NbW2RuC4 (Cmm2)

NbW2RuC4 was derived from NbW2MoC4 (Cmm2; itself made from WMoC2 by substitution) by replacing Mo by Ru.

Method
Our DFT code relaxed the cell in r2SCAN, with our DFT code's soft PAW datasets, plane waves to 500 eV, Gaussian smearing of 0.1 eV. A copy was also relaxed with the hybrid HSE06 (our DFT code) and PBEsol (our DFT code).

Computing times, on virtual CPUs of a shared AMD EPYC server
Method | k-points | One run
r2SCAN (our DFT code) | 10×10×8 | 2.3 min on 1 CPU
PBEsol (our DFT code) | 10×10×8 | 70 s on 1 CPU
mBEEF (VASP) | 10×10×8 | not given
r2SCAN+SOC (our DFT code) | 10×10×8 | 2.4 min on 2 CPUs
HSE06 (our DFT code) | 8×8×7 | 93 s on 4 CPUs
HSE12s+SOC (our DFT code) | 8×8×7 | 3.8 min on 16 CPUs
One run is the wall time to compute the 8-atom cell from scratch, at fixed geometry with those k-points, plus any analysis of its bands, orbitals and charges, which differs between methods.

The formation energy's elemental references include diamond-cubic C. The resistivity is only the part that phonons cause in a perfect, ordered crystal, by the Boltzmann equation with harmonic phonons and no thermal expansion. In tests, half of 74 compounds measured 1.1 to 2 times r2SCAN's value, or 1.2 to 2.1 times PBEsol's, in part from their defects. A quarter measured more, carbides often several times as much, and a few about a third less than was computed. Spin-orbit coupling is left out, and can matter with W: in tests with Ta, W, Re, Ir and Pt, leaving it out put the resistivity 4 to 36% low. The mean over directions is the inverse of the mean conductivity, and is near a polycrystal's value. HSE06 tends to make a metal's bands too wide and its moments too large, so a GGA is often nearer to measurement.

Structure
Orthorhombic, Cmm2 (No. 35), with a = 5.638 Å, b = 5.847 Å, c = 5.077 Å
C 4c (1/4, 1/4, 0.994), 4d (0.248, 0, 0.506)
Nb 2b (0, 1/2, 0.164)
Ru 2a (0, 0, 0.166)
W 4e (0, 0.251, 0.668)

Properties
Property | r2SCAN | HSE06 | PBEsol
Formation energy (eV/atom) | −0.134 | −0.118 | −0.134
Volume per atom (Å³) | 10.46 | 10.28 | 10.30
Resistivity from phonons at 300 K (mean over directions), in μΩ cm | 30.4 | n/a | 25.9
Bulk modulus (GPa) | n/a | n/a | 371

It has no band gap in r2SCAN, and the states at the Fermi level are mainly W d, Ru d and Nb d. It has none in HSE06 or HSE12s+SOC either.

Stability
At 0 K, r2SCAN finds no imaginary vibration in a supercell of 144 atoms.